InGaScAs3 (P3m1)

InGaScAs3 was derived from InGaAlP3 (P3m1; itself made from GaP by substitution) by replacing P by As, then replacing Al by Sc.

Method
VASP relaxed the cell in PBE, with PBE PAW potentials (Sc_sv, Ga_d, As, In_d), a 520 eV cutoff, Gaussian smearing of 0.1 eV. A copy was also relaxed with the machine-learned potential SevenNet-0.

Computing times, on virtual CPUs of a shared server
Method | k-points | One run
PBE (VASP) | 10×10×4 | 3.4 min on 1 CPU
SevenNet-0 | n/a | under 1 s on 1 CPU
One run is the wall time to compute the 6-atom cell from scratch, at fixed geometry with those k-points, plus any analysis of its bands, orbitals and charges, which differs between methods.

Structure
data_InGaScAs3
_symmetry_space_group_name_H-M 'P3m1'
_symmetry_Int_Tables_number 156
_cell_length_a 4.236
_cell_length_b 4.236
_cell_length_c 10.599
_cell_angle_alpha 90
_cell_angle_beta 90
_cell_angle_gamma 120
loop_
_atom_site_label
_atom_site_fract_x
_atom_site_fract_y
_atom_site_fract_z
Sc1 0.3333 0.6667 0.3387
As1 0 0 0.7388
As2 0.6667 0.3333 0.4291
As3 0.3333 0.6667 0.0867
Ga1 0.6667 0.3333 0.6653
In1 0 0 0.9915

Sc has 4 As at 2.63 to 2.67 Å; In has 4 As at 2.65 to 2.68 Å; Ga has 4 As at 2.50 to 2.57 Å.

Properties
Band gap (eV): PBE gives 0.18
Formation energy (eV/atom): PBE gives −0.444, SevenNet-0 gives −0.499
Volume per atom (Å³): PBE gives 27.45, SevenNet-0 gives 27.36
Bulk modulus (GPa): SevenNet-0 gives 50

The PBE gap is so narrow that the bands may be crossed or inverted.

Stability
At 0 K, SevenNet-0 finds no imaginary vibration in a supercell of 24 atoms.